Crystal record: SnGe2STe2 (Imm2)

The starting structure is that of GeTe (Fm-3m), with 1/3 of the Te replaced by S and 1/3 of the Ge replaced by Sn in one ordered arrangement.

VASP relaxed the cell in r2SCAN, with PBE PAW potentials (S, Ge_d, Sn_d, Te), a 500 eV cutoff, Gaussian smearing of 0.1 eV. A copy was also relaxed with PBEsol (VASP) and the machine-learned potential PET-MAD-S 1.6.

Computing times, on virtual CPUs of a shared Intel Xeon server
Method | k-points | One run
r2SCAN (VASP) | 10×10×10 | not given
r2SCAN (GPAW) | 10×10×10 | 18 min on 4 CPUs
PBEsol (VASP) | 10×10×10 | not given
PET-MAD-S 1.6 | n/a | under 1 s on 1 CPU
One run is the wall time to compute the 6-atom cell from scratch, at fixed geometry with those k-points, plus any analysis of its bands, orbitals and charges, which differs between methods.

A machine-learned potential finds that this structure, once disturbed, distorts and gains at least 28 meV per atom. The formation energy's elemental references include the S8 molecule.

data_SnGe2STe2
_symmetry_space_group_name_H-M 'Imm2'
_symmetry_Int_Tables_number 44
_cell_length_a 4.088
_cell_length_b 6.029
_cell_length_c 13.345
_cell_angle_alpha 90
_cell_angle_beta 90
_cell_angle_gamma 90
loop_
_atom_site_label
_atom_site_fract_x
_atom_site_fract_y
_atom_site_fract_z
S1 0.5 0 0.1591
Ge1 0 0 0.6774
Ge2 0 0 0.3375
Sn1 0 0 0.031
Te1 0.5 0 0.4786
Te2 0 0.5 0.3164

Sn has 2 S at 2.66 and 2 Te at 3.09 Å; Ge has 4 Te at 2.76 to 3.35 Å.

Property | Method and value
Formation energy (eV/atom) | r2SCAN gives −0.102, PBEsol gives −0.160, PET-MAD-S 1.6 gives −0.117
Volume per atom (Å³) | r2SCAN gives 27.41, PBEsol gives 25.65, PET-MAD-S 1.6 gives 27.32

It has no band gap in r2SCAN.

At 0 K, PET-MAD-S 1.6 finds it unstable, with imaginary vibration at the zone centre (down to 137i cm⁻¹).